Relaxed structures: Sb2S7

Biaxial strain was applied to Sb2S7 in the (001) plane. Positive strain is tensile. The atoms and the rest of the lattice relaxed, so that the only stress is the imposed one.

Sb2S7 (P-1), -1% biaxial strain in the (001) plane, relaxed in r2SCAN+D3(BJ) (VASP):
{"group": "P-1", "cell": {"a": 6.571, "b": 6.587, "c": 10.928, "alpha": 97.38, "beta": 92.72, "gamma": 94.71}, "sites": [["S", "2i", 0.032, 0.2445, 0.4561], ["S", "2i", 0.0621, 0.3907, 0.7948], ["S", "2i", 0.0922, 0.1745, 0.122], ["S", "2i", 0.2335, 0.7025, 0.2601], ["S", "2i", 0.2494, 0.1663, 0.7459], ["S", "2i", 0.43, 0.7356, 0.9695], ["S", "2i", 0.4758, 0.6799, 0.628], ["Sb", "2i", 0.2495, 0.0241, 0.9456], ["Sb", "2i", 0.2505, 0.5489, 0.4559]]}

Sb2S7 (P-1), -1% biaxial strain in the (001) plane, relaxed in rev-vdW-DF2 (VASP):
{"group": "P-1", "cell": {"a": 6.54, "b": 6.578, "c": 10.8, "alpha": 91.12, "beta": 98.85, "gamma": 93.63}, "sites": [["S", "2i", 0.1576, 0.2537, 0.7336], ["S", "2i", 0.1737, 0.093, 0.1273], ["S", "2i", 0.2391, 0.045, 0.4541], ["S", "2i", 0.2731, 0.5635, 0.0303], ["S", "2i", 0.2965, 0.767, 0.7479], ["S", "2i", 0.3169, 0.5348, 0.3647], ["S", "2i", 0.3913, 0.0648, 0.795], ["Sb", "2i", 0.019, 0.2509, 0.9393], ["Sb", "2i", 0.4447, 0.7477, 0.5457]]}

Sb2S7 (P-1), -2% biaxial strain in the (001) plane, relaxed in r2SCAN+D3(BJ) (VASP):
{"group": "P-1", "cell": {"a": 6.504, "b": 6.52, "c": 10.992, "alpha": 97.47, "beta": 92.3, "gamma": 94.71}, "sites": [["S", "2i", 0.0355, 0.2419, 0.4572], ["S", "2i", 0.0635, 0.3903, 0.793], ["S", "2i", 0.0936, 0.1745, 0.1218], ["S", "2i", 0.2345, 0.7052, 0.26], ["S", "2i", 0.253, 0.1628, 0.7443], ["S", "2i", 0.4293, 0.7319, 0.9707], ["S", "2i", 0.4731, 0.6799, 0.6287], ["Sb", "2i", 0.2502, 0.024, 0.9441], ["Sb", "2i", 0.2512, 0.5519, 0.4552]]}

Sb2S7 (P-1), -2% biaxial strain in the (001) plane, relaxed in rev-vdW-DF2 (VASP):
{"group": "P-1", "cell": {"a": 6.474, "b": 6.512, "c": 10.851, "alpha": 90.7, "beta": 98.9, "gamma": 93.63}, "sites": [["S", "2i", 0.1554, 0.2575, 0.7319], ["S", "2i", 0.1724, 0.0946, 0.1275], ["S", "2i", 0.2367, 0.0491, 0.4556], ["S", "2i", 0.277, 0.5639, 0.0304], ["S", "2i", 0.2941, 0.7657, 0.7485], ["S", "2i", 0.3161, 0.5372, 0.3641], ["S", "2i", 0.3919, 0.066, 0.7937], ["Sb", "2i", 0.0192, 0.2517, 0.9377], ["Sb", "2i", 0.4412, 0.7469, 0.5464]]}

Sb2S7 (P-1), -3% biaxial strain in the (001) plane, relaxed in r2SCAN+D3(BJ) (VASP):
{"group": "P-1", "cell": {"a": 6.437, "b": 6.453, "c": 11.059, "alpha": 97.52, "beta": 91.95, "gamma": 94.7}, "sites": [["S", "2i", 0.039, 0.2393, 0.4587], ["S", "2i", 0.0652, 0.3905, 0.7914], ["S", "2i", 0.0953, 0.1738, 0.1218], ["S", "2i", 0.2356, 0.7071, 0.2596], ["S", "2i", 0.2563, 0.1597, 0.7428], ["S", "2i", 0.4283, 0.7282, 0.9718], ["S", "2i", 0.4706, 0.6805, 0.629], ["Sb", "2i", 0.2509, 0.0243, 0.9427], ["Sb", "2i", 0.252, 0.5549, 0.4544]]}

Sb2S7 (P-1), -3% biaxial strain in the (001) plane, relaxed in rev-vdW-DF2 (VASP):
{"group": "P-1", "cell": {"a": 6.408, "b": 6.446, "c": 10.908, "alpha": 90.34, "beta": 98.93, "gamma": 93.63}, "sites": [["S", "2i", 0.1529, 0.2609, 0.7303], ["S", "2i", 0.171, 0.0964, 0.1277], ["S", "2i", 0.2344, 0.0533, 0.4573], ["S", "2i", 0.2808, 0.5647, 0.0303], ["S", "2i", 0.292, 0.7643, 0.7491], ["S", "2i", 0.3151, 0.5394, 0.3637], ["S", "2i", 0.3926, 0.0671, 0.7923], ["Sb", "2i", 0.0197, 0.2524, 0.9362], ["Sb", "2i", 0.4374, 0.7459, 0.547]]}

Sb2S7 (P-1), -3% biaxial strain in the (001) plane, other dimensions held, relaxed in r2SCAN+D3(BJ) (VASP):
{"group": "P-1", "cell": {"a": 6.439, "b": 6.454, "c": 10.859, "alpha": 97.07, "beta": 93.13, "gamma": 94.72}, "sites": [["S", "2i", 0.0366, 0.2396, 0.4589], ["S", "2i", 0.0685, 0.3929, 0.7938], ["S", "2i", 0.0984, 0.1721, 0.1244], ["S", "2i", 0.2341, 0.7065, 0.2572], ["S", "2i", 0.2553, 0.1618, 0.7405], ["S", "2i", 0.429, 0.7278, 0.9698], ["S", "2i", 0.4767, 0.6852, 0.6296], ["Sb", "2i", 0.2497, 0.0239, 0.9426], ["Sb", "2i", 0.2513, 0.5537, 0.4545]]}

Sb2S7 (P-1), -3% biaxial strain in the (001) plane, other dimensions held, relaxed in rev-vdW-DF2 (VASP):
{"group": "P-1", "cell": {"a": 6.408, "b": 6.445, "c": 10.745, "alpha": 91.56, "beta": 98.52, "gamma": 93.63}, "sites": [["S", "2i", 0.1545, 0.2601, 0.7283], ["S", "2i", 0.1704, 0.0995, 0.1297], ["S", "2i", 0.2347, 0.0511, 0.4574], ["S", "2i", 0.2811, 0.5646, 0.0312], ["S", "2i", 0.2921, 0.7663, 0.7507], ["S", "2i", 0.3113, 0.5335, 0.363], ["S", "2i", 0.3944, 0.0706, 0.7942], ["Sb", "2i", 0.0198, 0.2511, 0.9361], ["Sb", "2i", 0.4383, 0.7467, 0.5469]]}
